Relaxed structures: Hg4SSe3

One point defect at a time was put into Hg4SSe3: Se-on-S antisite; Hg-on-Se antisite (site 2 of 2); Hg vacancy (next to 1 S and 3 Se). The perfect cell has 32 atoms. Its lattice was held, and the atoms relaxed.

A neutral Se-on-S antisite in Hg4SSe3 (Pmm2), 32-atom cell, relaxed in r2SCAN:
{"group": "Fmm2", "cell": {"a": 17.295, "b": 17.32, "c": 12.237}, "sites": [["Hg", "8c", 0, 0.1208, 0.2478], ["Hg", "8c", 0, 0.1256, 0.7507], ["Hg", "8d", 0.1237, 0, 0.0089], ["Hg", "8d", 0.1297, 0, 0.506], ["Hg", "16e", 0.1251, 0.2493, 0.4968], ["Hg", "16e", 0.2493, 0.1218, 0.746], ["S", "4a", 0, 0, 0.1254], ["S", "8d", 0.2483, 0, 0.1253], ["Se", "4a", 0, 0, 0.6245], ["Se", "8b", 0.25, 0.25, 0.1251], ["Se", "8c", 0, 0.2485, 0.125], ["Se", "16e", 0.1257, 0.1228, 0.3739], ["Se", "16e", 0.1257, 0.1228, 0.8764]]}

A neutral Se-on-S antisite in Hg4SSe3 (Pmm2), 32-atom cell, relaxed in PBEsol:
{"group": "Fmm2", "cell": {"a": 17.156, "b": 17.181, "c": 12.128}, "sites": [["Hg", "8c", 0, 0.1206, 0.7475], ["Hg", "8c", 0, 0.1255, 0.2507], ["Hg", "8d", 0.1238, 0, 0.5088], ["Hg", "8d", 0.1298, 0, 0.0057], ["Hg", "16e", 0.1252, 0.2494, 0.9972], ["Hg", "16e", 0.2494, 0.1215, 0.246], ["S", "4a", 0, 0, 0.6251], ["S", "8d", 0.2483, 0, 0.6251], ["Se", "4a", 0, 0, 0.1244], ["Se", "8b", 0.25, 0.25, 0.1253], ["Se", "8c", 0, 0.2486, 0.6251], ["Se", "16e", 0.1256, 0.1229, 0.874], ["Se", "16e", 0.1258, 0.1228, 0.3763]]}

A neutral Hg vacancy (next to 1 S and 3 Se) in Hg4SSe3 (Pmm2), 32-atom cell, relaxed in r2SCAN:
31
Lattice="-8.6474 0 -6.1186 8.6474 0 -6.1186 0 -8.6599 -6.1186" pbc="T T T"
Hg -2.05 -8.649 -15.261
Hg 2.05 -8.649 -15.261
S 0 -4.32 -13.799
Hg 0 -6.487 -12.416
Hg -4.332 -6.454 -12.278
Hg 4.332 -6.454 -12.278
Hg 0 -2.232 -12.27
Se -2.144 -6.455 -10.714
Se 2.144 -6.455 -10.714
Se -6.497 -6.449 -10.675
Se 6.497 -6.449 -10.675
Se -2.184 -2.207 -10.692
Se 2.184 -2.207 -10.692
Hg -6.422 -4.183 -9.121
Hg 6.422 -4.183 -9.121
Hg -2.059 -4.352 -9.008
Hg 2.059 -4.352 -9.008
Se -4.337 -0.023 -7.666
Se 4.337 -0.023 -7.666
Se 0 -8.646 -7.646
S -4.309 -4.315 -7.642
S 4.309 -4.315 -7.642
S 0 -4.239 -7.565
Se 0 -0.158 -7.502
Hg 0 -6.356 -6.2
Hg -4.202 -2.215 -6.042
Hg 4.202 -2.215 -6.042
Se -1.933 -2.21 -4.724
Se 1.933 -2.21 -4.724
Hg -2.158 -0.104 -3.185
Hg 2.158 -0.104 -3.185

A neutral Hg vacancy (next to 1 S and 3 Se) in Hg4SSe3 (Pmm2), 32-atom cell, relaxed in PBEsol:
31
Lattice="-8.5781 0 -6.064 8.5781 0 -6.064 0 -8.5905 -6.064" pbc="T T T"
Hg -2.038 -8.586 -15.115
Hg 2.038 -8.586 -15.115
S 0 -4.296 -13.666
Hg 0 -6.443 -12.275
Hg -4.297 -6.385 -12.174
Hg 4.297 -6.385 -12.174
Hg 0 -2.218 -12.157
Se -6.446 -6.405 -10.582
Se -2.131 -6.402 -10.611
Se 2.131 -6.402 -10.611
Se 6.446 -6.405 -10.582
Se -2.174 -2.186 -10.6
Se 2.174 -2.186 -10.6
Hg -6.399 -4.165 -9.05
Hg 6.399 -4.165 -9.05
Hg -2.052 -4.305 -8.928
Hg 2.052 -4.305 -8.928
Se 0 -8.578 -7.576
S -4.284 -4.273 -7.585
S 4.284 -4.273 -7.585
Se -4.303 -0.018 -7.594
Se 4.303 -0.018 -7.594
S 0 -4.197 -7.495
Se 0 -0.174 -7.416
Hg 0 -6.306 -6.148
Hg -4.16 -2.201 -6.001
Hg 4.16 -2.201 -6.001
Se -1.894 -2.187 -4.696
Se 1.894 -2.187 -4.696
Hg -2.14 -0.103 -3.15
Hg 2.14 -0.103 -3.15
